Relaxed structures: Zr2Sn2S7Se

Sheets with different numbers of (100) layers were taken from layered Zr2Sn2S7Se, stacked as in the bulk. Indices refer to the conventional cell of the ordered crystal (Pm). Each sheet stands free in vacuum, and its atoms and in-plane lattice relaxed.

A sheet of Zr2Sn2S7Se (Pm), 1 layer, relaxed in HSE06+D3 (VASP):
12
Lattice="6.445 0 0 0 7.322 0 0 0 16.1077" pbc="T T F"
S 4.211 0 6.538
S 1.068 1.845 6.548
S 1.068 5.477 6.548
S 4.241 3.661 6.596
Zr 6.382 0 7.864
Sn 3.238 1.845 8.048
Zr 0.03 3.661 8.018
Sn 3.238 5.477 8.048
S 5.432 1.812 9.429
S 5.432 5.51 9.429
S 2.172 3.661 9.482
Se 2.158 0 9.589

A sheet of Zr2Sn2S7Se (Pm), 2 layers, relaxed in HSE06+D3 (VASP):
24
Lattice="6.4445 0 0 0 7.3192 0 0 0 21.9697" pbc="T T F"
S 4.245 0 6.386
S 1.092 1.846 6.4
S 4.275 3.66 6.449
S 1.092 5.473 6.4
Zr 6.41 0 7.722
Sn 3.263 1.844 7.89
Zr 0.065 3.66 7.883
Sn 3.263 5.475 7.89
S 5.459 1.811 9.284
S 2.206 3.66 9.331
S 5.459 5.508 9.284
Se 2.192 0 9.43
S 4.42 0 12.561
S 1.272 1.839 12.56
S 4.443 3.66 12.6
S 1.272 5.48 12.56
Zr 0.146 0 13.887
Zr 0.226 3.66 14.009
Sn 3.448 1.844 14.063
Sn 3.448 5.475 14.063
S 5.641 1.818 15.443
S 5.641 5.501 15.443
S 2.374 3.66 15.482
Se 2.366 0 15.605
